Computed properties of Mg3Mn2SnBr18 (P-1)

Mg3Mn2SnBr18 was built from MgSnF6 (R-3) by replacing F by Br, then replacing 66.7% of the Sn by Mn in an ordered pattern.

The geometry is from r2SCAN (VASP, 500 eV cutoff) under symmetry constraints. Single-point runs followed with the hybrid HSE06 (VASP).

Computing times, on virtual CPUs of a shared Intel Xeon server
Method | k-points | One run
r2SCAN (VASP) | 3×3×3 | not given
HSE06 (VASP) | 2×2×2 | not given
PBEsol+DMFT (w2dynamics) | 6×4×4 | 22 min on 16 CPUs
One run is the wall time to compute the 24-atom cell from scratch, at fixed geometry with those k-points, plus any analysis of its bands, orbitals and charges, which differs between methods. DMFT's k-points and times are for primitive cells, which can have fewer atoms, and one run covers its bands and all the iterations of its loop.

The formation energy's elemental references include the Br2 molecule and antiferromagnetic fcc Mn. The spins were started parallel, and another order may lie lower.

Property | r2SCAN | HSE06
Band gap (eV) | 0.41 | 0.75
Formation energy (eV/atom) | −1.140 | n/a
Spin moment per atom (μB) | 0.25 | 0.25
Volume per atom (Å³) | 27.14 | n/a

In r2SCAN the valence edge is mainly Br p; the conduction edge is mainly Br p and Mn d. Dynamical mean-field theory (PBEsol+DMFT in w2dynamics; U = 6.8 eV and J = 0.76 eV on Mn d; a static U of 3 eV on Br p) describes the paramagnet at 600 K. Such results depend on U and J, and a gap is typically 0.6 eV off. The paramagnet is an insulator, whose states are 2% Mn d just below the gap and 37% just above. It has a gap of about 0.8 eV and unscreened d moments of up to 3.5 μB.

At 0 K, the machine-learned potential MACE-MPA-0 finds no imaginary vibration in a supercell of 48 atoms. Its r2SCAN energy of mixing from MgSnBr6 and MgMnBr6 in the R-3 structure is +4 meV/atom.

data_Mg3Mn2SnBr18
_symmetry_space_group_name_H-M 'P-1'
_symmetry_Int_Tables_number 2
_cell_length_a 6.992
_cell_length_b 9.568
_cell_length_c 11.295
_cell_angle_alpha 113.21
_cell_angle_beta 105.57
_cell_angle_gamma 95.5
loop_
_atom_site_label
_atom_site_fract_x
_atom_site_fract_y
_atom_site_fract_z
Br1 0.6069 0.3513 0.0397
Br2 0.2779 0.0168 0.3751
Br3 0.0539 0.3031 0.2779
Br4 0.2985 0.0379 0.729
Br5 0.0341 0.2937 0.9351
Br6 0.6096 0.3638 0.3892
Br7 0.3881 0.6462 0.2679
Br8 0.2761 0.0141 0.0605
Br9 0.0612 0.307 0.6124
Mg1 0.3296 0.3287 0.1583
Mg2 0 0 0.5
Mn1 0.3342 0.8339 0.1674
Sn1 0 0.5 0.5